K3Sc3Te5Se (Cm)

This crystal was modelled from KScS2 (R-3m) by replacing S by Se, then replacing 83.3% of the Se by Te in an ordered pattern.

How was it computed?
We optimised the atoms and lattice with plane-wave r2SCAN in our DFT code, keeping the symmetry. For comparison we relaxed it with the hybrid HSE06 (our DFT code) and PBEsol (our DFT code).

Computing times, on virtual CPUs of a shared AMD EPYC server
Method | k-points | One run
r2SCAN (our DFT code) | 4×4×3 | 1.9 min on 1 CPU
PBEsol (our DFT code) | 4×4×3 | 61 s on 1 CPU
r2SCAN+D3(BJ)-ATM (our DFT code) | 4×4×3 | 55 s on 1 CPU
TM (VASP) | 4×4×3 | not given
HSE06 (our DFT code) | 3×3×2 | 99 s on 2 CPUs
One run is the wall time to compute the 12-atom cell from scratch, at fixed geometry with those k-points, plus any analysis of its bands, orbitals and charges, which differs between methods. Semilocal runs correct the energies, forces and stresses of HSE06 (our DFT code) for a coarse k-mesh, and a single run's time leaves them out.

Spin-orbit coupling is left out of the properties listed below, though the crystal holds Te. The HSE06 k-mesh is coarse, which can put its gap about 0.05 eV off.

Where are the atoms?
The crystal is monoclinic, Cm (No. 8), with a = 7.370 Å, b = 12.764 Å, c = 8.410 Å, β = 107.0°. Its sites are Te 4b (0.398, 0.1699, 0.698), 2a (0.903, 0, 0.698), 4b (0.432, 0.3337, 0.296); Se 2a (0.438, 0, 0.316); K 4b (0.175, 0.1607, 0.006), 2a (0.656, 0, 0.002); Sc 4b (0.158, 0.3400, 0.493), 2a (0.178, 0, 0.495).

What is known of its stability?
At 0 K, r2SCAN finds no imaginary vibration at the zone centre. Its r2SCAN energy of mixing from KScSe2 and KScTe2 in the R-3m structure is +9 meV/atom.

What does the calculation predict?
Property | Method and value
Band gap (eV) | r2SCAN gives 1.22, HSE06 gives 1.68, PBEsol gives 0.74
Formation energy (eV/atom) | r2SCAN gives −1.552, HSE06 gives −1.519, PBEsol gives −1.309
Volume per atom (Å³) | r2SCAN gives 31.52, HSE06 gives 31.48, PBEsol gives 30.30
Mean static permittivity | r2SCAN gives 14.2, PBEsol gives 16.3
Bulk modulus (GPa) | HSE06 gives 33, PBEsol gives 34

In r2SCAN the gap is indirect; the valence edge is mainly Te p; the conduction edge is mainly Sc d.